Relaxed structures from a DFT study of Bi on Si's site in Si (Fd-3m)

They can include metastable forms, forms that only their symmetry keeps from distorting, and reference structures, such as a clean host or a free molecule. Many lattices were held, and may come from another functional.

A supercell with the defect (1 Bi and 63 Si atoms, charge +1), relaxed in r2SCAN:
64
Lattice="0 0 10.8796 0 -10.8796 0 10.8796 0 0" pbc="T T T"
Bi 0.68 -10.199 0.679
Si 6.12 -10.199 0.68
Si 3.44 -7.44 0.693
Si 8.8 -7.44 0.667
Si 0.68 -4.76 0.68
Si 6.12 -4.76 0.68
Si 3.44 -2.079 0.667
Si 8.8 -2.079 0.693
Si 4.769 -8.841 2.039
Si 2.039 -6.111 2.039
Si 7.462 -6.102 2.045
Si 4.778 -3.417 2.045
Si 10.201 -3.408 2.038
Si 7.472 -0.678 2.038
Si 10.049 -8.689 2.191
Si 2.191 -0.831 2.191
Si 3.44 -10.186 3.439
Si 8.8 -10.212 3.439
Si 6.118 -7.477 3.402
Si 0.693 -7.44 3.439
Si 3.403 -4.762 3.402
Si 8.837 -4.757 3.402
Si 0.668 -2.079 3.439
Si 6.122 -2.042 3.402
Si 2.039 -8.841 4.768
Si 7.462 -8.834 4.777
Si 4.761 -6.119 4.76
Si 10.194 -6.102 4.777
Si 2.046 -3.417 4.777
Si 7.479 -3.4 4.76
Si 4.778 -0.685 4.777
Si 10.201 -0.678 4.768
Si 0.68 -10.199 6.12
Si 6.12 -10.199 6.12
Si 3.403 -7.477 6.117
Si 8.837 -7.477 6.122
Si 0.68 -4.76 6.12
Si 6.12 -4.76 6.12
Si 3.403 -2.042 6.122
Si 8.837 -2.042 6.117
Si 4.778 -8.834 7.462
Si 10.201 -8.841 7.471
Si 2.046 -6.102 7.462
Si 7.479 -6.119 7.479
Si 4.761 -3.4 7.479
Si 10.194 -3.417 7.462
Si 2.039 -0.678 7.471
Si 7.462 -0.685 7.462
Si 3.44 -10.212 8.8
Si 8.8 -10.187 8.8
Si 6.122 -7.477 8.837
Si 0.668 -7.44 8.8
Si 3.403 -4.757 8.837
Si 8.837 -4.762 8.837
Si 0.693 -2.079 8.8
Si 6.118 -2.042 8.837
Si 2.191 -8.688 10.049
Si 10.049 -0.831 10.048
Si 7.472 -8.841 10.201
Si 4.778 -6.102 10.194
Si 10.201 -6.111 10.201
Si 2.039 -3.408 10.201
Si 7.462 -3.417 10.194
Si 4.769 -0.678 10.201

A supercell with the defect (1 Bi and 215 Si atoms, charge +1), relaxed in r2SCAN:
216
Lattice="0 0 16.3194 0 -16.3194 0 16.3194 0 0" pbc="T T T"
Bi 0.676 -15.637 0.683
Si 6.132 -15.64 0.68
Si 11.547 -15.639 0.68
Si 3.446 -12.874 0.691
Si 8.84 -12.917 0.68
Si 14.232 -12.872 0.668
Si 0.68 -10.187 0.68
Si 6.137 -10.183 0.683
Si 11.542 -10.182 0.678
Si 3.403 -7.48 0.68
Si 8.84 -7.48 0.68
Si 14.277 -7.48 0.68
Si 0.68 -4.773 0.679
Si 6.137 -4.777 0.677
Si 11.543 -4.777 0.682
Si 3.447 -2.087 0.665
Si 14.234 -2.086 0.691
Si 8.84 -2.043 0.68
Si 4.773 -14.282 2.038
Si 10.194 -14.276 2.043
Si 7.482 -11.557 2.041
Si 2.037 -11.546 2.038
Si 12.889 -11.529 2.048
Si 4.762 -8.837 2.041
Si 10.191 -8.831 2.044
Si 15.636 -8.834 2.043
Si 2.042 -6.124 2.043
Si 7.487 -6.127 2.043
Si 12.916 -6.122 2.041
Si 4.789 -3.429 2.047
Si 10.197 -3.402 2.041
Si 15.642 -3.413 2.038
Si 7.484 -0.682 2.043
Si 12.906 -0.677 2.038
Si 15.479 -14.119 2.201
Si 2.196 -0.836 2.193
Si 14.232 -15.651 3.447
Si 3.446 -15.628 3.445
Si 8.84 -15.64 3.403
Si 0.692 -12.872 3.447
Si 6.124 -12.917 3.403
Si 11.551 -12.916 3.403
Si 3.403 -10.196 3.403
Si 8.839 -10.198 3.402
Si 14.276 -10.191 3.403
Si 0.68 -7.48 3.403
Si 6.122 -7.481 3.402
Si 11.558 -7.479 3.402
Si 3.403 -4.768 3.403
Si 8.841 -4.762 3.402
Si 14.277 -4.764 3.403
Si 0.669 -2.086 3.446
Si 6.128 -2.043 3.403
Si 11.556 -2.043 3.403
Si 2.037 -14.282 4.774
Si 7.482 -14.278 4.763
Si 12.889 -14.271 4.791
Si 4.76 -11.559 4.761
Si 10.195 -11.555 4.764
Si 15.631 -11.529 4.791
Si 2.04 -8.837 4.763
Si 7.479 -8.839 4.762
Si 12.915 -8.835 4.764
Si 4.763 -6.123 4.764
Si 10.199 -6.119 4.762
Si 15.638 -6.122 4.763
Si 2.046 -3.429 4.789
Si 7.483 -3.403 4.764
Si 12.919 -3.4 4.761
Si 4.789 -0.686 4.789
Si 10.197 -0.68 4.763
Si 15.642 -0.677 4.773
Si 0.68 -15.639 6.132
Si 6.137 -15.637 6.136
Si 11.542 -15.642 6.137
Si 3.403 -12.917 6.123
Si 8.839 -12.917 6.122
Si 14.276 -12.916 6.129
Si 0.683 -10.182 6.137
Si 6.121 -10.199 6.12
Si 11.558 -10.198 6.121
Si 3.403 -7.481 6.121
Si 8.84 -7.48 6.121
Si 14.277 -7.479 6.122
Si 0.678 -4.777 6.136
Si 6.122 -4.762 6.121
Si 11.559 -4.761 6.12
Si 3.403 -2.043 6.127
Si 8.841 -2.043 6.121
Si 14.277 -2.043 6.123
Si 4.762 -14.278 7.483
Si 10.191 -14.275 7.488
Si 15.636 -14.276 7.485
Si 2.04 -11.557 7.483
Si 7.479 -11.557 7.48
Si 12.915 -11.555 7.484
Si 4.762 -8.839 7.48
Si 10.198 -8.838 7.481
Si 15.635 -8.831 7.488
Si 2.043 -6.127 7.487
Si 7.48 -6.12 7.481
Si 12.917 -6.119 7.48
Si 4.763 -3.403 7.483
Si 10.199 -3.401 7.48
Si 15.638 -3.402 7.482
Si 2.042 -0.682 7.485
Si 7.487 -0.683 7.487
Si 12.917 -0.68 7.483
Si 3.403 -15.64 8.839
Si 8.84 -15.64 8.84
Si 14.277 -15.64 8.84
Si 0.68 -12.917 8.84
Si 6.122 -12.917 8.839
Si 11.558 -12.917 8.841
Si 3.403 -10.198 8.839
Si 8.84 -10.199 8.84
Si 14.277 -10.198 8.841
Si 0.681 -7.48 8.84
Si 6.121 -7.48 8.839
Si 11.559 -7.48 8.84
Si 3.403 -4.763 8.84
Si 8.84 -4.761 8.839
Si 14.277 -4.762 8.838
Si 0.68 -2.043 8.839
Si 6.123 -2.043 8.84
Si 11.558 -2.043 8.839
Si 2.042 -14.277 10.195
Si 7.487 -14.276 10.193
Si 12.916 -14.278 10.197
Si 4.763 -11.556 10.197
Si 10.199 -11.557 10.2
Si 15.638 -11.557 10.197
Si 2.043 -8.832 10.193
Si 7.48 -8.839 10.199
Si 12.917 -8.839 10.2
Si 4.762 -6.12 10.199
Si 10.199 -6.12 10.199
Si 15.636 -6.127 10.193
Si 2.041 -3.403 10.196
Si 7.48 -3.402 10.199
Si 12.916 -3.403 10.196
Si 4.763 -0.681 10.196
Si 10.192 -0.683 10.192
Si 15.637 -0.682 10.195
Si 0.68 -15.64 11.547
Si 6.137 -15.643 11.542
Si 11.543 -15.637 11.543
Si 0.678 -10.183 11.543
Si 0.683 -4.777 11.542
Si 3.403 -12.917 11.551
Si 8.841 -12.917 11.557
Si 14.277 -12.917 11.556
Si 6.122 -10.199 11.558
Si 11.559 -10.199 11.559
Si 3.403 -7.48 11.557
Si 8.84 -7.48 11.558
Si 14.277 -7.481 11.557
Si 6.122 -4.762 11.558
Si 11.559 -4.762 11.558
Si 3.405 -2.045 11.554
Si 8.84 -2.043 11.557
Si 14.277 -2.043 11.551
Si 4.789 -14.273 12.89
Si 10.197 -14.279 12.917
Si 15.642 -14.282 12.906
Si 7.483 -11.556 12.916
Si 12.919 -11.559 12.919
Si 2.046 -11.53 12.89
Si 4.763 -8.836 12.916
Si 10.199 -8.839 12.918
Si 15.638 -8.837 12.917
Si 2.041 -6.123 12.916
Si 7.48 -6.12 12.918
Si 12.916 -6.123 12.916
Si 4.761 -3.401 12.918
Si 10.196 -3.403 12.916
Si 15.632 -3.429 12.89
Si 2.039 -0.679 12.904
Si 7.483 -0.681 12.917
Si 12.89 -0.687 12.89
Si 3.447 -15.654 14.232
Si 14.234 -15.629 14.233
Si 0.669 -12.874 14.233
Si 0.695 -2.087 14.232
Si 8.84 -15.64 14.276
Si 6.128 -12.917 14.276
Si 11.556 -12.917 14.276
Si 3.403 -10.192 14.276
Si 8.841 -10.198 14.277
Si 14.277 -10.196 14.276
Si 0.68 -7.48 14.276
Si 6.123 -7.48 14.276
Si 11.558 -7.481 14.277
Si 3.405 -4.765 14.275
Si 8.84 -4.763 14.276
Si 14.277 -4.768 14.276
Si 6.125 -2.045 14.275
Si 11.552 -2.043 14.276
Si 2.196 -14.127 15.483
Si 15.486 -0.837 15.482
Si 7.484 -14.277 15.637
Si 12.906 -14.282 15.642
Si 10.197 -11.557 15.639
Si 4.789 -11.53 15.633
Si 15.642 -11.546 15.642
Si 2.042 -8.835 15.637
Si 7.487 -8.833 15.637
Si 12.917 -8.837 15.639
Si 4.763 -6.123 15.639
Si 10.192 -6.127 15.637
Si 15.637 -6.125 15.637
Si 2.039 -3.415 15.641
Si 7.483 -3.403 15.639
Si 12.89 -3.429 15.633
Si 4.775 -0.679 15.641
Si 10.195 -0.682 15.637

A supercell with the defect (1 Bi and 63 Si atoms, charge +1), relaxed in HSE06 with r2SCAN's correction to the forces for the k-mesh:
64
Lattice="0 0 10.8634 0 -10.8634 0 10.8634 0 0" pbc="T T T"
Bi 0.682 -10.186 0.677
Si 6.112 -10.185 0.678
Si 3.435 -7.43 0.692
Si 8.789 -7.431 0.664
Si 0.68 -4.754 0.678
Si 6.112 -4.754 0.678
Si 3.435 -2.077 0.665
Si 8.788 -2.077 0.692
Si 4.76 -8.827 2.037
Si 2.035 -6.101 2.037
Si 7.451 -6.093 2.043
Si 4.769 -3.411 2.044
Si 10.185 -3.403 2.037
Si 7.459 -0.677 2.037
Si 10.038 -8.68 2.183
Si 2.182 -0.824 2.185
Si 3.435 -10.172 3.433
Si 8.789 -10.199 3.432
Si 6.11 -7.467 3.396
Si 0.694 -7.431 3.432
Si 3.399 -4.756 3.397
Si 8.825 -4.752 3.396
Si 0.666 -2.077 3.433
Si 6.114 -2.041 3.397
Si 2.035 -8.827 4.763
Si 7.451 -8.82 4.771
Si 4.753 -6.109 4.754
Si 10.178 -6.093 4.771
Si 2.042 -3.411 4.771
Si 7.467 -3.395 4.754
Si 4.769 -0.684 4.771
Si 10.185 -0.677 4.762
Si 0.68 -10.185 6.11
Si 6.112 -10.185 6.11
Si 3.399 -7.467 6.108
Si 8.825 -7.467 6.111
Si 0.68 -4.754 6.11
Si 6.112 -4.754 6.11
Si 3.398 -2.04 6.112
Si 8.825 -2.041 6.108
Si 4.769 -8.82 7.452
Si 10.185 -8.827 7.461
Si 2.042 -6.092 7.453
Si 7.467 -6.109 7.469
Si 4.752 -3.394 7.469
Si 10.178 -3.411 7.452
Si 2.034 -0.676 7.462
Si 7.45 -0.684 7.453
Si 3.435 -10.198 8.787
Si 8.788 -10.172 8.786
Si 6.114 -7.467 8.823
Si 0.666 -7.43 8.786
Si 3.398 -4.751 8.823
Si 8.825 -4.756 8.823
Si 0.693 -2.077 8.787
Si 6.109 -2.04 8.823
Si 2.182 -8.678 10.039
Si 10.036 -0.824 10.039
Si 7.459 -8.827 10.187
Si 4.769 -6.092 10.18
Si 10.185 -6.101 10.187
Si 2.034 -3.402 10.187
Si 7.45 -3.411 10.18
Si 4.76 -0.676 10.187

A supercell with the defect (1 Bi and 63 Si atoms, charge +1), relaxed in PBEsol with r2SCAN's correction to the forces for the k-mesh:
64
Lattice="0 0 10.8716 0 -10.8716 0 10.8716 0 0" pbc="T T T"
Bi 0.68 -10.192 0.679
Si 6.116 -10.193 0.679
Si 3.438 -7.434 0.694
Si 8.793 -7.434 0.664
Si 0.68 -4.757 0.679
Si 6.116 -4.757 0.679
Si 3.439 -2.08 0.663
Si 8.793 -2.08 0.693
Si 4.764 -8.833 2.038
Si 2.036 -6.105 2.038
Si 7.456 -6.097 2.046
Si 4.773 -3.414 2.045
Si 10.192 -3.405 2.038
Si 7.464 -0.677 2.038
Si 10.037 -8.678 2.193
Si 2.191 -0.832 2.192
Si 3.438 -10.178 3.437
Si 8.793 -10.208 3.437
Si 6.114 -7.473 3.399
Si 0.696 -7.435 3.437
Si 3.401 -4.759 3.399
Si 8.831 -4.755 3.399
Si 0.666 -2.079 3.437
Si 6.118 -2.042 3.399
Si 2.036 -8.834 4.766
Si 7.456 -8.826 4.775
Si 4.756 -6.114 4.758
Si 10.185 -6.097 4.775
Si 2.044 -3.414 4.775
Si 7.473 -3.397 4.758
Si 4.773 -0.684 4.775
Si 10.193 -0.677 4.766
Si 0.68 -10.193 6.115
Si 6.116 -10.193 6.114
Si 3.401 -7.472 6.112
Si 8.832 -7.473 6.116
Si 0.68 -4.757 6.114
Si 6.116 -4.757 6.114
Si 3.401 -2.042 6.116
Si 8.832 -2.042 6.112
Si 4.773 -8.826 7.458
Si 10.192 -8.833 7.466
Si 2.043 -6.097 7.457
Si 7.473 -6.114 7.474
Si 4.756 -3.397 7.474
Si 10.185 -3.414 7.458
Si 2.036 -0.677 7.466
Si 7.456 -0.685 7.457
Si 3.439 -10.209 8.792
Si 8.793 -10.178 8.792
Si 6.118 -7.473 8.83
Si 0.666 -7.434 8.792
Si 3.401 -4.755 8.83
Si 8.832 -4.759 8.83
Si 0.696 -2.08 8.792
Si 6.114 -2.042 8.829
Si 2.191 -8.68 10.039
Si 10.038 -0.832 10.039
Si 7.464 -8.834 10.194
Si 4.773 -6.097 10.187
Si 10.193 -6.105 10.194
Si 2.036 -3.406 10.194
Si 7.456 -3.414 10.187
Si 4.765 -0.678 10.194
